Relaxed structures: FeLa2BiO6

A uniaxial stress strained FeLa2BiO6 along [1-100]. Positive strain is tensile. Indices refer to the conventional cell of the ordered crystal (R-3). The atoms and the rest of the lattice relaxed, so that the only stress is the imposed one.

FeLa2BiO6 (R-3), spin-polarized, relaxed in r2SCAN (VASP):
{"group": "R-3", "cell": {"a": 6.005, "c": 13.922}, "sites": [["Bi", "3a", 0, 0, 0], ["Fe", "3b", 0, 0, 0.5], ["La", "6c", 0, 0, 0.2671], ["O", "18f", 0.0371, 0.2915, 0.5855]]}

FeLa2BiO6 (R-3), -1.6% uniaxial strain along [1-100], spin-polarized, relaxed in r2SCAN (VASP):
{"group": "P-1", "cell": {"a": 5.739, "b": 5.788, "c": 5.859, "alpha": 62.67, "beta": 61.63, "gamma": 62.14}, "sites": [["Bi", "1a", 0, 0, 0], ["Fe", "1h", 0.5, 0.5, 0.5], ["La", "2i", 0.2637, 0.2633, 0.2719], ["O", "2i", 0.1605, 0.3754, 0.6986], ["O", "2i", 0.2855, 0.8382, 0.6249], ["O", "2i", 0.3807, 0.7087, 0.1587]]}

FeLa2BiO6 (R-3), -1.6% uniaxial strain along [1-100], spin-polarized, relaxed in PBEsol (Quantum ESPRESSO):
{"group": "P-1", "cell": {"a": 5.706, "b": 5.755, "c": 5.825, "alpha": 62.83, "beta": 61.81, "gamma": 62.29}, "sites": [["Bi", "1a", 0, 0, 0], ["Fe", "1h", 0.5, 0.5, 0.5], ["La", "2i", 0.2665, 0.2657, 0.2734], ["O", "2i", 0.1595, 0.3776, 0.6968], ["O", "2i", 0.2899, 0.8395, 0.6223], ["O", "2i", 0.3823, 0.7047, 0.1582]]}

FeLa2BiO6 (R-3), -0.8% uniaxial strain along [1-100], spin-polarized, relaxed in r2SCAN (VASP):
{"group": "P-1", "cell": {"a": 5.769, "b": 5.788, "c": 5.824, "alpha": 62.57, "beta": 62.04, "gamma": 62.26}, "sites": [["Bi", "1a", 0, 0, 0], ["Fe", "1h", 0.5, 0.5, 0.5], ["La", "2i", 0.2659, 0.2652, 0.2692], ["O", "2i", 0.1601, 0.3767, 0.7028], ["O", "2i", 0.291, 0.8391, 0.6237], ["O", "2i", 0.3786, 0.7075, 0.1598]]}

FeLa2BiO6 (R-3), -0.8% uniaxial strain along [1-100], spin-polarized, relaxed in PBEsol (Quantum ESPRESSO):
{"group": "P-1", "cell": {"a": 5.736, "b": 5.756, "c": 5.792, "alpha": 62.72, "beta": 62.2, "gamma": 62.42}, "sites": [["Bi", "1a", 0, 0, 0], ["Fe", "1h", 0.5, 0.5, 0.5], ["La", "2i", 0.2682, 0.2674, 0.2712], ["O", "2i", 0.1591, 0.3788, 0.6999], ["O", "2i", 0.2942, 0.8402, 0.6214], ["O", "2i", 0.3807, 0.7041, 0.1588]]}

FeLa2BiO6 (R-3), +0.8% uniaxial strain along [1-100], spin-polarized, relaxed in r2SCAN (VASP):
{"group": "P-1", "cell": {"a": 5.759, "b": 5.8, "c": 5.814, "alpha": 62.61, "beta": 62.84, "gamma": 62.27}, "sites": [["Bi", "1a", 0, 0, 0], ["Fe", "1h", 0.5, 0.5, 0.5], ["La", "2i", 0.2645, 0.2689, 0.2678], ["O", "2i", 0.1603, 0.704, 0.3762], ["O", "2i", 0.2901, 0.6223, 0.8397], ["O", "2i", 0.3787, 0.1591, 0.7037]]}

FeLa2BiO6 (R-3), +0.8% uniaxial strain along [1-100], spin-polarized, relaxed in PBEsol (Quantum ESPRESSO):
{"group": "P-1", "cell": {"a": 5.729, "b": 5.765, "c": 5.782, "alpha": 62.77, "beta": 62.99, "gamma": 62.45}, "sites": [["Bi", "1a", 0, 0, 0], ["Fe", "1h", 0.5, 0.5, 0.5], ["La", "2i", 0.2671, 0.2709, 0.2699], ["O", "2i", 0.1592, 0.7016, 0.3786], ["O", "2i", 0.2943, 0.62, 0.8408], ["O", "2i", 0.3805, 0.1584, 0.7006]]}

FeLa2BiO6 (R-3), +1.6% uniaxial strain along [1-100], spin-polarized, relaxed in r2SCAN (VASP):
{"group": "P-1", "cell": {"a": 5.724, "b": 5.813, "c": 5.834, "alpha": 62.76, "beta": 63.25, "gamma": 62.09}, "sites": [["Bi", "1a", 0, 0, 0], ["Fe", "1h", 0.5, 0.5, 0.5], ["La", "2i", 0.2614, 0.2711, 0.2686], ["O", "2i", 0.1609, 0.7012, 0.3748], ["O", "2i", 0.285, 0.6225, 0.8393], ["O", "2i", 0.3804, 0.1577, 0.7017]]}

FeLa2BiO6 (R-3), +1.6% uniaxial strain along [1-100], spin-polarized, relaxed in PBEsol (Quantum ESPRESSO):
{"group": "P-1", "cell": {"a": 5.693, "b": 5.775, "c": 5.803, "alpha": 62.94, "beta": 63.4, "gamma": 62.29}, "sites": [["Bi", "1a", 0, 0, 0], ["Fe", "1h", 0.5, 0.5, 0.5], ["La", "2i", 0.2645, 0.2728, 0.2704], ["O", "2i", 0.1595, 0.6995, 0.3774], ["O", "2i", 0.2903, 0.62, 0.8405], ["O", "2i", 0.3818, 0.1574, 0.6988]]}

FeLa2BiO6 (R-3), +1.6% uniaxial strain along [1-100], other dimensions held, spin-polarized, relaxed in r2SCAN (VASP):
{"group": "P-1", "cell": {"a": 5.801, "b": 5.801, "c": 5.826, "alpha": 63.01, "beta": 63.01, "gamma": 62.33}, "sites": [["Bi", "1a", 0, 0, 0], ["Fe", "1h", 0.5, 0.5, 0.5], ["La", "2i", 0.2695, 0.2669, 0.269], ["O", "2i", 0.1595, 0.3775, 0.7032], ["O", "2i", 0.2955, 0.8409, 0.6224], ["O", "2i", 0.3786, 0.7053, 0.16]]}

FeLa2BiO6 (R-3), +1.6% uniaxial strain along [1-100], other dimensions held, spin-polarized, relaxed in PBEsol (Quantum ESPRESSO):
{"group": "P-1", "cell": {"a": 5.768, "b": 5.768, "c": 5.793, "alpha": 63.18, "beta": 63.18, "gamma": 62.49}, "sites": [["Bi", "1a", 0, 0, 0], ["Fe", "1h", 0.5, 0.5, 0.5], ["La", "2i", 0.2715, 0.2692, 0.2709], ["O", "2i", 0.1588, 0.3794, 0.7003], ["O", "2i", 0.2982, 0.842, 0.6202], ["O", "2i", 0.3809, 0.7018, 0.159]]}
